Relaxed structures: NaCd3

One point defect at a time was put into NaCd3: Na vacancy; Cd vacancy (next to 8 Cd). The perfect cell has 32 atoms. Its lattice was held, and the atoms relaxed.

NaCd3 (Fm-3m), relaxed in PBE (Quantum ESPRESSO):
{"group": "Fm-3m", "cell": {"a": 7.213}, "sites": [["Cd", "4b", 0, 0, 0.5], ["Cd", "8c", 0.25, 0.25, 0.25], ["Na", "4a", 0, 0, 0]]}

A neutral Na vacancy in NaCd3 (Fm-3m), 32-atom cell, relaxed in PBE (Quantum ESPRESSO):
{"group": "Fm-3m", "cell": {"a": 14.425}, "sites": [["Cd", "8c", 0.25, 0.25, 0.25], ["Cd", "24e", 0, 0, 0.2559], ["Cd", "32f", 0.1118, 0.1118, 0.1118], ["Cd", "32f", 0.1262, 0.1262, 0.3738], ["Na", "4b", 0, 0, 0.5], ["Na", "24d", 0, 0.25, 0.25]]}

A neutral Cd vacancy (next to 8 Cd) in NaCd3 (Fm-3m), 32-atom cell, relaxed in PBE (Quantum ESPRESSO):
{"group": "Fm-3m", "cell": {"a": 14.425}, "sites": [["Cd", "4a", 0, 0, 0], ["Cd", "24d", 0, 0.25, 0.25], ["Cd", "32f", 0.1188, 0.1188, 0.3812], ["Cd", "32f", 0.1249, 0.1249, 0.1249], ["Na", "8c", 0.25, 0.25, 0.25], ["Na", "24e", 0, 0, 0.2457]]}
